Relaxed structures: In2GaAlO6

In In2GaAlO6, a fraction x of the In atoms was replaced by Lu. Every composition used one cell of 10 atoms with 2 of these sites, and the atoms and the lattice relaxed.

Lu2GaAlO6 (C2/m), unstable to distortion according to a learned potential, relaxed in PBE (VASP):
{"group": "C2/m", "cell": {"a": 11.486, "b": 3.2, "c": 6.096, "beta": 93.14}, "sites": [["Al", "2c", 0, 0, 0.5], ["Ga", "2b", 0, 0.5, 0], ["Lu", "4i", 0.2127, 0.5, 0.7419], ["O", "4i", 0.0093, 0.5, 0.7004], ["O", "4i", 0.1415, 0, 0.993], ["O", "4i", 0.1599, 0, 0.5167]]}
